CoNiAu2Sn4 (P2/m)

The starting structure is that of NiAuSn2 (P-3m1), with 1/2 of the Ni replaced by Co in one ordered arrangement.

Method
VASP relaxed the cell in r2SCAN, with PBE PAW potentials (Co, Ni, Sn_d, Au), a 450 eV cutoff, Gaussian smearing of 0.1 eV. A copy was also relaxed with PBEsol (GPAW) and the machine-learned potential PET-OMat-S.

Computing times, on virtual CPUs of a shared Intel Xeon server
Method | k-points | One run
r2SCAN (VASP) | 7×9×5 | not given
r2SCAN (GPAW) | 7×9×5 | 7.7 min on 8 CPUs
PBEsol (GPAW) | 7×9×5 | 3.4 min on 8 CPUs
LAK (VASP) | 7×9×5 | not given
PET-OMat-S | n/a | under 1 s on 1 CPU
One run is the wall time to compute the 8-atom cell from scratch, at fixed geometry with those k-points, plus any analysis of its bands, orbitals and charges, which differs between methods.

The properties listed below are for a state with no moment on Co or Ni. The density of states is a broadened average over interpolated bands, and can be 20% or more from the value at the Fermi level itself.

Structure
The crystal is monoclinic (P2/m). Its primitive cell in POSCAR format:
CoNiAu2Sn4
1.0
0 -0.0076 5.2965
4.1217 0 0
0 7.1189 0.002
Co Ni Sn Au
1 1 4 2
Direct
0 0 0
0 0.5 0.5
0.7922 0 0.6683
0.2071 0.5 0.8368
0.7929 0.5 0.1632
0.2078 0 0.3317
0.5 0 0
0.5 0.5 0.5

Properties
Method | Formation energy (eV/atom) | Volume per atom (Å³) | Bulk modulus (GPa) | Density of states at E_F (states/eV per atom)
r2SCAN | −0.131 | 19.43 | n/a | 0.45
PBEsol | −0.243 | 19.07 | n/a | 0.48
PET-OMat-S | −0.187 | 19.99 | 93 | n/a

It has no band gap in r2SCAN.

Stability
At 0 K, PET-OMat-S finds no imaginary vibration in a supercell of 32 atoms.